Relaxed structures: La4O3

Biaxial strain was applied to La4O3 in the (001) plane. Positive strain is tensile. The atoms and the rest of the lattice relaxed, so that the only stress is the imposed one.

La4O3 (I4/mmm), relaxed in PBEsol (Quantum ESPRESSO):
{"group": "I4/mmm", "cell": {"a": 5.09, "c": 10.352}, "sites": [["La", "4c", 0, 0.5, 0], ["La", "4e", 0, 0, 0.2431], ["O", "2a", 0, 0, 0], ["O", "4d", 0, 0.5, 0.25]]}

La4O3 (I4/mmm), -1% biaxial strain in the (001) plane, relaxed in r2SCAN (VASP):
{"group": "I4/mmm", "cell": {"a": 5.077, "c": 10.66}, "sites": [["La", "4c", 0, 0.5, 0], ["La", "4e", 0, 0, 0.2411], ["O", "2a", 0, 0, 0], ["O", "4d", 0, 0.5, 0.25]]}

La4O3 (I4/mmm), -1% biaxial strain in the (001) plane, relaxed in PBEsol (Quantum ESPRESSO):
{"group": "I4/mmm", "cell": {"a": 5.039, "c": 10.444}, "sites": [["La", "4c", 0, 0.5, 0], ["La", "4e", 0, 0, 0.2426], ["O", "2a", 0, 0, 0], ["O", "4d", 0, 0.5, 0.25]]}

La4O3 (I4/mmm), -0.5% biaxial strain in the (001) plane, relaxed in r2SCAN (VASP):
{"group": "I4/mmm", "cell": {"a": 5.103, "c": 10.607}, "sites": [["La", "4c", 0, 0.5, 0], ["La", "4e", 0, 0, 0.2413], ["O", "2a", 0, 0, 0], ["O", "4d", 0, 0.5, 0.25]]}

La4O3 (I4/mmm), -0.5% biaxial strain in the (001) plane, relaxed in PBEsol (Quantum ESPRESSO):
{"group": "I4/mmm", "cell": {"a": 5.064, "c": 10.398}, "sites": [["La", "4c", 0, 0.5, 0], ["La", "4e", 0, 0, 0.2428], ["O", "2a", 0, 0, 0], ["O", "4d", 0, 0.5, 0.25]]}

La4O3 (I4/mmm), +0.5% biaxial strain in the (001) plane, relaxed in r2SCAN (VASP):
{"group": "I4/mmm", "cell": {"a": 5.154, "c": 10.5}, "sites": [["La", "4c", 0, 0.5, 0], ["La", "4e", 0, 0, 0.2419], ["O", "2a", 0, 0, 0], ["O", "4d", 0, 0.5, 0.25]]}

La4O3 (I4/mmm), +0.5% biaxial strain in the (001) plane, relaxed in PBEsol (Quantum ESPRESSO):
{"group": "I4/mmm", "cell": {"a": 5.115, "c": 10.306}, "sites": [["La", "4c", 0, 0.5, 0], ["La", "4e", 0, 0, 0.2434], ["O", "2a", 0, 0, 0], ["O", "4d", 0, 0.5, 0.25]]}

La4O3 (I4/mmm), +1% biaxial strain in the (001) plane, relaxed in r2SCAN (VASP):
{"group": "I4/mmm", "cell": {"a": 5.18, "c": 10.447}, "sites": [["La", "4c", 0, 0.5, 0], ["La", "4e", 0, 0, 0.2422], ["O", "2a", 0, 0, 0], ["O", "4d", 0, 0.5, 0.25]]}

La4O3 (I4/mmm), +1% biaxial strain in the (001) plane, relaxed in PBEsol (Quantum ESPRESSO):
{"group": "I4/mmm", "cell": {"a": 5.14, "c": 10.257}, "sites": [["La", "4c", 0, 0.5, 0], ["La", "4e", 0, 0, 0.2438], ["O", "2a", 0, 0, 0], ["O", "4d", 0, 0.5, 0.25]]}

La4O3 (I4/mmm), +1% biaxial strain in the (001) plane, other dimensions held, relaxed in r2SCAN (VASP):
{"group": "I4/mmm", "cell": {"a": 5.18, "c": 10.556}, "sites": [["La", "4c", 0, 0.5, 0], ["La", "4e", 0, 0, 0.2412], ["O", "2a", 0, 0, 0], ["O", "4d", 0, 0.5, 0.25]]}

La4O3 (I4/mmm), +1% biaxial strain in the (001) plane, other dimensions held, relaxed in PBEsol (Quantum ESPRESSO):
{"group": "I4/mmm", "cell": {"a": 5.14, "c": 10.352}, "sites": [["La", "4c", 0, 0.5, 0], ["La", "4e", 0, 0, 0.2427], ["O", "2a", 0, 0, 0], ["O", "4d", 0, 0.5, 0.25]]}
